Computed properties of Sn2WTeS8 (Pmm2)

Sn2WTeS8 was derived from Sn2WMoS8 (Pmm2; itself made from WS2 by substitution) by replacing Mo by Te.

Method
Structure relaxed by PBEsol in the program VASP. Relaxed separately: the machine-learned potential PET-OMat-S.

Computing times, on virtual CPUs of a shared server
Method | k-points | One run
PBEsol (VASP) | 10×3×5 | 96 s on 4 CPUs
r2SCAN (VASP) | 10×3×5 | 7.7 min on 1 CPU
PET-OMat-S | n/a | under 1 s on 1 CPU
One run is the wall time to compute the 12-atom cell from scratch, at fixed geometry with those k-points, plus any analysis of its bands, orbitals and charges, which differs between methods.

An atom moved by 1.1 Å as the cell relaxed, so its bonds may not be those that it was built with. The cell's proportions changed by 48% as it relaxed. The density of states is a broadened average over interpolated bands, and can be 20% or more from the value at the Fermi level itself. The formation energy's elemental references include the S8 molecule.

Structure
The crystal is orthorhombic (Pmm2). Its primitive cell in extended XYZ format, in Å:
12
Lattice="3.3013 0 0 0 9.4555 0 0 0 8.6053" pbc="T T T"
S 1.651 1.557 1.629
S 0 6.173 3.85
S 1.651 7.898 1.629
S 0 3.283 3.85
S 0 1.357 4.422
S 1.651 6.453 7.276
S 0 8.099 4.422
S 1.651 3.002 7.276
Te 0 4.728 6.049
Sn 1.651 4.728 0.686
Sn 1.651 0 8.108
W 0 0 2.437

Properties
Formation energy (eV/atom): PBEsol gives −0.131, PET-OMat-S gives −0.062
Volume per atom (Å³): PBEsol gives 22.39, PET-OMat-S gives 24.64
Density of states within 0.4 eV of E_F (states/eV per atom): PBEsol gives 0.30

It has no band gap in PBEsol, and the states at the Fermi level are mainly S p and W d. Local-orbital LDA in the program SIESTA disagrees on the formation energy, giving −0.285 eV/atom.

Stability
At 0 K, PET-OMat-S finds a vibration that is very soft or unstable.